Hexagonal Ti5MoN6 from first principles

Ti5MoN6 was derived from W5MoN6 (P-62m; itself made from WN by substitution) by replacing W by Ti.

Method
Our DFT code relaxed the cell in r2SCAN, with our DFT code's soft PAW datasets, plane waves to 500 eV, Gaussian smearing of 0.1 eV. That geometry also served for PBEsol+SOC (VASP). A copy was also relaxed with PBEsol (our DFT code) and the machine-learned potential PET-OMat-S.

Computing times, on virtual CPUs of a shared Intel Xeon server
Method | k-points | One run
r2SCAN (our DFT code) | 7×7×6 | 98 s on 1 CPU
PBEsol (our DFT code) | 7×7×6 | 1.9 min on 1 CPU
PBEsol+SOC (VASP) | 7×7×6 | not given
PET-OMat-S | n/a | under 1 s on 1 CPU
PBEsol+DMFT (w2dynamics) | 10×10×8 | not given
One run is the wall time to compute the 12-atom cell from scratch, at fixed geometry with those k-points, plus any analysis of its bands, orbitals and charges, which differs between methods. DMFT's k-points and times are for primitive cells, which can have fewer atoms, and one run covers its bands and all the iterations of its loop.

r2SCAN tends to overstate a metal's moments. The density of states is a broadened average over interpolated bands, and can be 20% or more from the value at the Fermi level itself. The spins were started parallel, and another order may lie lower.

Structure
The crystal is hexagonal, P-62m (No. 189), with a = 4.981 Å, c = 5.445 Å. Its sites are N 6i (0, 0.6666, 0.249); Mo 1a (0, 0, 0); Ti 2d (1/3, 2/3, 1/2), 2c (1/3, 2/3, 0), 1b (0, 0, 1/2).

Properties
Formation energy (eV/atom): r2SCAN gives −1.490, PBEsol gives −1.475, PET-OMat-S gives −1.399
Spin moment per atom (μB): r2SCAN gives 0.28, PBEsol gives 0.16, PBEsol+SOC gives 0.18
Volume per atom (Å³): r2SCAN gives 9.75, PBEsol gives 9.54, PET-OMat-S gives 9.77
Bulk modulus (GPa): PBEsol gives 293, PET-OMat-S gives 279
Density of states within 0.4 eV of E_F (states/eV per atom): r2SCAN gives 0.36, PBEsol gives 0.59, PBEsol+SOC gives 0.58
Shear modulus (GPa): PBEsol gives 186, PET-OMat-S gives 205

It has no band gap in r2SCAN, and the states at the Fermi level are mainly Ti d and Mo d. The hybrid HSE06 in the program VASP has no result, as it failed a test of convergence. Dynamical mean-field theory (PBEsol+DMFT in w2dynamics; U = 3.7 eV and J = 0.53 eV on Mo d; U = 4.6 eV and J = 0.57 eV on Ti d; a static U of 6 eV on N p) describes the paramagnet at 600 K. Such results depend on U and J, and some true Mott insulators stay metals. The paramagnet is a Fermi liquid. It has a mass enhancement of 1.3 and no large unscreened d moment.

Stability
At 0 K, PBEsol finds no imaginary vibration at the zone centre.